Relaxed structures: Mg3CdF8

One point defect at a time was put into Mg3CdF8: F vacancy (site 2 of 4); Mg vacancy (site 3 of 3); H interstitial. The perfect cell has 36 atoms. Its lattice was held, and the atoms relaxed.

A neutral F vacancy (site 2 of 4) in Mg3CdF8 (Pmmm), 36-atom cell, spin-polarized, relaxed in PBEsol (VASP):
35
Lattice="0 6.7845 0 0 0 6.8098 9.4486 0 0" pbc="T T T"
Cd 4.632 3.415 0.016
Cd 7.966 3.415 0.016
Cd 1.575 3.463 0.052
F 6.299 3.494 1.495
F 0.061 2.981 1.644
F 3.089 2.981 1.644
F 0.047 0.011 2.107
F 3.103 0.011 2.107
F 6.299 0.065 2.066
Mg 4.744 0.111 3.389
Mg 7.854 0.111 3.389
F 4.807 2.122 3.438
F 7.791 2.122 3.438
Mg 3.341 3.537 3.411
Mg 6.299 3.469 3.421
Mg 9.258 3.537 3.411
F 1.575 4.556 3.368
F 4.755 4.844 3.386
F 7.843 4.844 3.386
Mg 1.575 6.511 3.38
F 0.049 0.01 4.656
F 3.1 0.01 4.656
F 6.299 0.033 4.706
F 0.082 3.107 5.205
F 3.067 3.107 5.205
F 6.299 3.551 5.344
Mg 0.006 0.083 6.785
Mg 3.143 0.083 6.785
F 1.575 1.241 6.767
F 4.75 1.224 6.769
F 7.848 1.224 6.769
F 1.575 5.648 6.777
F 4.678 5.61 6.806
F 7.92 5.61 6.806
Mg 6.299 6.781 6.787

A neutral Mg vacancy (site 3 of 3) in Mg3CdF8 (Pmmm), 36-atom cell, spin-polarized, relaxed in PBEsol (VASP):
{"group": "Pmmm", "cell": {"a": 6.785, "b": 6.81, "c": 9.449}, "sites": [["Cd", "1d", 0.5, 0, 0.5], ["Cd", "2s", 0.5, 0, 0.1598], ["F", "2j", 0.1797, 0, 0.5], ["F", "2l", 0.3063, 0.5, 0.5], ["F", "2m", 0, 0.3048, 0], ["F", "2o", 0.5, 0.2237, 0], ["F", "4u", 0, 0.3018, 0.3376], ["F", "4v", 0.5, 0.2132, 0.33], ["F", "4w", 0.1787, 0, 0.167], ["F", "4x", 0.2836, 0.5, 0.194], ["Mg", "1a", 0, 0, 0], ["Mg", "1g", 0, 0.5, 0.5], ["Mg", "2q", 0, 0, 0.3336], ["Mg", "2r", 0, 0.5, 0.1658], ["Mg", "2t", 0.5, 0.5, 0.3306]]}

A neutral H interstitial in Mg3CdF8 (Pmmm), 36-atom cell, spin-polarized, relaxed in PBEsol (VASP):
37
Lattice="0 6.7845 0 0 0 6.8098 9.4486 0 0" pbc="T T T"
F 1.575 0.877 0.034
F 4.728 1.132 0.038
F 7.87 1.132 0.038
Cd 4.652 3.321 0.057
Cd 7.946 3.321 0.057
Cd 1.575 3.08 0.246
F 6.299 3.557 1.513
F 0.014 3.976 1.602
F 3.136 3.976 1.602
F 0.012 6.73 2.004
F 3.138 6.73 2.004
F 6.299 6.678 2
F 4.732 2.052 3.233
F 7.867 2.052 3.233
F 1.575 2.196 3.153
Mg 1.575 0.202 3.264
Mg 4.743 6.769 3.317
Mg 7.855 6.769 3.317
Mg 3.252 3.376 3.414
Mg 6.299 3.398 3.441
Mg 9.346 3.376 3.414
F 4.757 4.735 3.554
F 7.841 4.735 3.554
F 1.575 4.876 3.843
F 0.002 0.124 4.603
F 3.148 0.124 4.603
F 6.299 0.091 4.628
H 1.575 5.058 4.978
F 0.062 3.182 5.293
F 3.088 3.182 5.293
F 6.299 3.17 5.355
F 1.575 5.345 6.122
F 4.758 5.507 6.558
F 7.84 5.507 6.558
Mg 3.218 6.675 6.681
Mg 6.299 6.731 6.699
Mg 9.38 6.675 6.681
